Computed properties of Co3Cu8 (C2/m)

Co3Cu8 was built from Co3Ni8 (C2/m) by replacing Ni by Cu.

PBEsol: plane-wave DFT (Quantum ESPRESSO), gave the structure
SevenNet-l3i5: machine-learned potential, relaxed for itself
r2SCAN: meta-GGA DFT (VASP), at the PBEsol geometry

Computing times, on virtual CPUs of a shared Intel Xeon server
Method | k-points | One run
PBEsol (Quantum ESPRESSO) | 10×10×4 | 11 min on 16 CPUs
r2SCAN (VASP) | 10×10×4 | not given
SevenNet-l3i5 | n/a | 1.4 s on 1 CPU
PBEsol+DMFT (w2dynamics) | 10×10×4 | not given
One run is the wall time to compute the 11-atom cell from scratch, at fixed geometry with those k-points, plus any analysis of its bands, orbitals and charges, which differs between methods. DMFT's k-points and times are for primitive cells, which can have fewer atoms, and one run covers its bands and all the iterations of its loop.

The density of states is a broadened average over interpolated bands, and can be 20% or more from the value at the Fermi level itself. The spins were started parallel, and another order may lie lower.

Property | PBEsol | SevenNet-l3i5 | r2SCAN
Formation energy (eV/atom) | 0.123 | 0.072 | n/a
Spin moment per atom (μB) | 0.44 | n/a | 0.49
Volume per atom (Å³) | 11.06 | 11.57 | n/a
Bulk modulus (GPa) | n/a | 190 | n/a
Density of states within 0.4 eV of E_F (states/eV per atom) | 0.76 | n/a | 0.49

It has no band gap in PBEsol, and the states at the Fermi level are mainly Co d. The force field EAM disagrees on the bulk modulus, giving 132 GPa. Dynamical mean-field theory (PBEsol+DMFT in w2dynamics; U = 7.3 eV and J = 0.88 eV on Co d) describes the paramagnet at 600 K. Such results depend on U and J. The paramagnet is a metal whose quasiparticles are damped, so its mass enhancement is rough. It has a mass enhancement of 3.0 and unscreened d moments of up to 1.1 μB.

At 0 K, SevenNet-l3i5 finds no imaginary vibration in a supercell of 44 atoms. In PBEsol it is unstable against its elements.

data_Co3Cu8
_symmetry_space_group_name_H-M 'C2/m'
_symmetry_Int_Tables_number 12
_cell_length_a 8.069
_cell_length_b 3.476
_cell_length_c 8.945
_cell_angle_alpha 90
_cell_angle_beta 104.13
_cell_angle_gamma 90
loop_
_atom_site_label
_atom_site_fract_x
_atom_site_fract_y
_atom_site_fract_z
Co1 0 0 0
Co2 0.4608 0 0.1724
Cu1 0.087 0 0.6381
Cu2 0.1872 0 0.2708
Cu3 0.7321 0 0.0913
Cu4 0.3639 0 0.548